Relaxed structures: Co4GeSi3

One point defect at a time was put into Co4GeSi3: Si vacancy; Ge-on-Si antisite. The perfect cell has 32 atoms. Its lattice was held, and the atoms relaxed.

A neutral Si vacancy in Co4GeSi3 (R3), 32-atom cell, spin-polarized, relaxed in r2SCAN (VASP):
31
Lattice="0 7.2217 2.571 6.2541 -3.6108 2.571 6.2541 3.6108 -2.571" pbc="T T T"
Si 5.668 5.086 -1.648
Co 7.105 1.283 -0.91
Co 3.808 3.991 -0.909
Co 7.828 5.488 -0.866
Ge 3.11 1.806 -0.072
Ge 9.387 1.814 -0.074
Ge 6.188 7.13 -0.06
Co 6.271 3.578 0.126
Si 1.522 -0.243 0.842
Si 7.789 -0.246 0.914
Si 5.698 1.453 0.89
Si 8.399 4.208 0.898
Si 2.202 4.252 0.896
Si 2.615 6.802 0.885
Si 8.816 6.889 0.871
Si 5.282 9.615 0.857
Co 3.829 0.394 1.643
Co 7.842 1.92 1.64
Co 10.244 3.153 1.644
Co 10.904 7.324 1.648
Co 7.116 -2.317 1.689
Co 3.999 3.082 1.67
Co 6.997 5.859 1.698
Co 4.686 7.355 1.679
Ge 6.209 3.693 2.448
Co 6.28 0.004 2.728
Co 9.403 5.397 2.751
Co 3.109 5.451 2.769
Si 4.705 1.565 3.446
Si 5.279 5.988 3.386
Co 6.917 2.204 4.207

A neutral Si vacancy in Co4GeSi3 (R3), 32-atom cell, spin-polarized, relaxed in PBEsol (VASP) (doubtful):
31
Lattice="0 7.2234 2.5706 6.2557 -3.6117 2.5706 6.2557 3.6117 -2.5706" pbc="T T T"
Si 5.275 2.399 -1.691
Si 7.78 3.368 -1.711
Si 5.661 5.067 -1.62
Co 7.82 5.521 -0.894
Ge 3.122 1.816 -0.069
Ge 9.388 1.805 -0.065
Ge 6.185 7.135 -0.047
Co 6.303 3.566 0.107
Si 7.812 -0.242 0.908
Si 5.692 1.473 0.88
Si 2.23 4.244 0.886
Si 8.389 4.205 0.882
Si 2.626 6.811 0.881
Si 8.827 6.89 0.865
Co 3.826 0.384 1.647
Co 10.033 0.369 1.646
Co 10.244 3.148 1.635
Co 7.102 -2.313 1.691
Co 7.819 1.926 1.663
Co 4.004 3.056 1.695
Co 7.002 5.853 1.698
Co 10.938 7.333 1.666
Co 4.686 7.369 1.687
Co 7.121 8.5 1.655
Ge 6.189 3.695 2.427
Co 6.29 0.005 2.744
Co 9.4 5.396 2.738
Co 3.108 5.445 2.764
Si 4.694 1.571 3.436
Si 5.272 5.994 3.384
Co 6.928 2.216 4.194

A neutral Ge-on-Si antisite in Co4GeSi3 (R3), 32-atom cell, relaxed in r2SCAN (VASP):
32
Lattice="0 7.2217 2.571 6.2541 -3.6108 2.571 6.2541 3.6108 -2.571" pbc="T T T"
Si 5.283 2.39 -1.698
Si 7.795 3.378 -1.693
Co 7.139 1.293 -0.895
Co 7.805 5.534 -0.901
Ge 3.123 1.805 -0.081
Ge 9.378 1.809 -0.078
Ge 6.26 7.234 -0.081
Co 6.279 3.585 0.135
Si 5.279 -1.207 0.894
Si 7.797 -0.232 0.883
Si 5.688 1.449 0.882
Si 11.942 1.443 0.857
Si 2.136 4.183 0.886
Si 8.407 4.205 0.876
Ge 4.675 5.175 0.874
Si 10.924 5.185 0.88
Si 8.816 6.873 0.883
Co 10.051 0.37 1.639
Co 7.142 -2.312 1.662
Co 3.803 0.394 1.67
Co 7.822 1.918 1.681
Co 3.999 3.071 1.685
Co 10.255 3.122 1.653
Co 0.684 5.808 1.675
Co 6.959 5.817 1.679
Co 10.949 7.345 1.661
Co 4.69 7.364 1.681
Ge 6.267 3.599 2.49
Co 6.247 -0.001 2.719
Co 3.109 5.421 2.739
Co 9.387 5.419 2.716
Si 8.804 3.276 3.449

A neutral Ge-on-Si antisite in Co4GeSi3 (R3), 32-atom cell, relaxed in PBEsol (VASP):
32
Lattice="0 7.2234 2.5706 6.2557 -3.6117 2.5706 6.2557 3.6117 -2.5706" pbc="T T T"
Si 5.282 2.389 -1.697
Si 7.8 3.377 -1.693
Co 7.142 1.293 -0.895
Co 7.807 5.537 -0.9
Ge 3.124 1.805 -0.079
Ge 9.38 1.81 -0.077
Ge 6.261 7.235 -0.079
Co 6.28 3.586 0.133
Si 5.278 -1.21 0.892
Si 7.803 -0.234 0.882
Si 11.944 1.448 0.858
Si 5.689 1.453 0.881
Si 2.136 4.184 0.885
Si 8.407 4.204 0.876
Ge 4.678 5.176 0.874
Si 10.93 5.185 0.879
Si 8.818 6.878 0.883
Co 10.052 0.37 1.64
Co 7.144 -2.313 1.664
Co 3.803 0.392 1.67
Co 7.823 1.921 1.68
Co 4.002 3.072 1.685
Co 10.26 3.122 1.653
Co 0.683 5.809 1.674
Co 6.959 5.817 1.679
Co 10.951 7.347 1.662
Co 4.691 7.368 1.681
Ge 6.267 3.601 2.491
Co 6.249 -0.001 2.717
Co 3.11 5.423 2.736
Co 9.389 5.42 2.714
Si 8.807 3.278 3.448
